Relaxed structures: Ge5Si

Biaxial strain was applied to Ge5Si in the (11-20) plane. Positive strain is tensile. Indices refer to the conventional cell of the ordered crystal (P3m1). On the cubic axes of the simpler crystal in which Si and Ge aren't told apart, (11-20) is of the type {110}. The atoms and the rest of the lattice relaxed, so that the only stress is the imposed one.

Ge5Si (P3m1), relaxed in PBEsol (GPAW):
{"group": "P3m1", "cell": {"a": 3.991, "c": 9.761}, "sites": [["Ge", "1a", 0, 0, 0.6704], ["Ge", "1b", "1/3", "2/3", 0.2484], ["Ge", "1b", "1/3", "2/3", 0.9959], ["Ge", "1c", "2/3", "1/3", 0.3334], ["Ge", "1c", "2/3", "1/3", 0.5851], ["Si", "1a", 0, 0, 0.9168]]}

Ge5Si (P3m1), relaxed in r2SCAN+rVV10 (VASP):
{"group": "P3m1", "cell": {"a": 3.978, "c": 9.735}, "sites": [["Ge", "1a", 0, 0, 0.6704], ["Ge", "1b", "1/3", "2/3", 0.2485], ["Ge", "1b", "1/3", "2/3", 0.9961], ["Ge", "1c", "2/3", "1/3", 0.3334], ["Ge", "1c", "2/3", "1/3", 0.5849], ["Si", "1a", 0, 0, 0.9168]]}

Ge5Si (P3m1), relaxed in rev-vdW-DF2 (CP2K):
{"group": "P3m1", "cell": {"a": 4.05, "c": 9.914}, "sites": [["Ge", "1a", 0, 0, 0.6712], ["Ge", "1b", "1/3", "2/3", 0.2481], ["Ge", "1b", "1/3", "2/3", 0.9953], ["Ge", "1c", "2/3", "1/3", 0.3334], ["Ge", "1c", "2/3", "1/3", 0.5855], ["Si", "1a", 0, 0, 0.9164]]}

Ge5Si (P3m1), +0.75% biaxial strain in the (11-20) plane, relaxed in PBEsol (GPAW):
{"group": "Cm", "cell": {"a": 6.964, "b": 3.977, "c": 9.834, "beta": 90.0}, "sites": [["Ge", "2a", 0.0005, 0, 0.0038], ["Ge", "2a", 0.1661, 0.5, 0.4151], ["Ge", "2a", 0.1671, 0.5, 0.6664], ["Ge", "2a", 0.3337, 0, 0.3294], ["Ge", "2a", 0.4995, 0.5, 0.7518], ["Si", "2a", 0.333, 0, 0.0835]]}

Ge5Si (P3m1), +0.75% biaxial strain in the (11-20) plane, relaxed in r2SCAN+rVV10 (VASP):
{"group": "Cm", "cell": {"a": 6.942, "b": 3.965, "c": 9.808, "beta": 90.0}, "sites": [["Ge", "2a", 0.0005, 0, 0.0037], ["Ge", "2a", 0.1662, 0.5, 0.4152], ["Ge", "2a", 0.1671, 0.5, 0.6664], ["Ge", "2a", 0.3337, 0, 0.3294], ["Ge", "2a", 0.4995, 0.5, 0.7517], ["Si", "2a", 0.333, 0, 0.0835]]}

Ge5Si (P3m1), +0.75% biaxial strain in the (11-20) plane, relaxed in rev-vdW-DF2 (CP2K):
{"group": "Cm", "cell": {"a": 7.067, "b": 4.036, "c": 9.989, "beta": 90.0}, "sites": [["Ge", "2a", 0.0005, 0, 0.0046], ["Ge", "2a", 0.166, 0.5, 0.4146], ["Ge", "2a", 0.1672, 0.5, 0.6663], ["Ge", "2a", 0.3338, 0, 0.3285], ["Ge", "2a", 0.4995, 0.5, 0.7521], ["Si", "2a", 0.333, 0, 0.0838]]}

Ge5Si (P3m1), +1.5% biaxial strain in the (11-20) plane, relaxed in PBEsol (GPAW):
{"group": "Cm", "cell": {"a": 7.016, "b": 3.965, "c": 9.908, "beta": 90.0}, "sites": [["Ge", "2a", 0.001, 0, 0.0036], ["Ge", "2a", 0.1656, 0.5, 0.4153], ["Ge", "2a", 0.1675, 0.5, 0.6662], ["Ge", "2a", 0.3342, 0, 0.3292], ["Ge", "2a", 0.499, 0.5, 0.752], ["Si", "2a", 0.3327, 0, 0.0838]]}

Ge5Si (P3m1), +1.5% biaxial strain in the (11-20) plane, relaxed in rev-vdW-DF2 (CP2K):
{"group": "Cm", "cell": {"a": 7.12, "b": 4.025, "c": 10.063, "beta": 90.0}, "sites": [["Ge", "2a", 0.0009, 0, 0.0045], ["Ge", "2a", 0.1656, 0.5, 0.4148], ["Ge", "2a", 0.1676, 0.5, 0.6662], ["Ge", "2a", 0.3341, 0, 0.3283], ["Ge", "2a", 0.4991, 0.5, 0.7522], ["Si", "2a", 0.3328, 0, 0.0841]]}

Ge5Si (P3m1), +2.25% biaxial strain in the (11-20) plane, relaxed in PBEsol (GPAW):
{"group": "Cm", "cell": {"a": 7.067, "b": 3.953, "c": 9.981, "beta": 90.0}, "sites": [["Ge", "2a", 0.0014, 0, 0.0034], ["Ge", "2a", 0.1651, 0.5, 0.4155], ["Ge", "2a", 0.168, 0.5, 0.6659], ["Ge", "2a", 0.3346, 0, 0.3289], ["Ge", "2a", 0.4986, 0.5, 0.7522], ["Si", "2a", 0.3324, 0, 0.084]]}

Ge5Si (P3m1), +2.25% biaxial strain in the (11-20) plane, relaxed in rev-vdW-DF2 (CP2K):
{"group": "Cm", "cell": {"a": 7.173, "b": 4.015, "c": 10.138, "beta": 90.0}, "sites": [["Ge", "2a", 0.0012, 0, 0.0044], ["Ge", "2a", 0.1652, 0.5, 0.4148], ["Ge", "2a", 0.1679, 0.5, 0.666], ["Ge", "2a", 0.3343, 0, 0.3281], ["Ge", "2a", 0.4988, 0.5, 0.7524], ["Si", "2a", 0.3326, 0, 0.0843]]}

Ge5Si (P3m1), +2.25% biaxial strain in the (11-20) plane, other dimensions held, relaxed in PBEsol (GPAW):
{"group": "Cm", "cell": {"a": 7.067, "b": 3.991, "c": 9.981, "beta": 90.0}, "sites": [["Ge", "2a", 0.001, 0, 0.0036], ["Ge", "2a", 0.1655, 0.5, 0.4153], ["Ge", "2a", 0.1676, 0.5, 0.6661], ["Ge", "2a", 0.3342, 0, 0.3291], ["Ge", "2a", 0.499, 0.5, 0.752], ["Si", "2a", 0.3326, 0, 0.0839]]}

Ge5Si (P3m1), +2.25% biaxial strain in the (11-20) plane, other dimensions held, relaxed in rev-vdW-DF2 (CP2K):
{"group": "Cm", "cell": {"a": 7.173, "b": 4.05, "c": 10.138, "beta": 90.0}, "sites": [["Ge", "2a", 0.0009, 0, 0.0045], ["Ge", "2a", 0.1656, 0.5, 0.4146], ["Ge", "2a", 0.1676, 0.5, 0.6662], ["Ge", "2a", 0.3341, 0, 0.3282], ["Ge", "2a", 0.4991, 0.5, 0.7522], ["Si", "2a", 0.3328, 0, 0.0842]]}
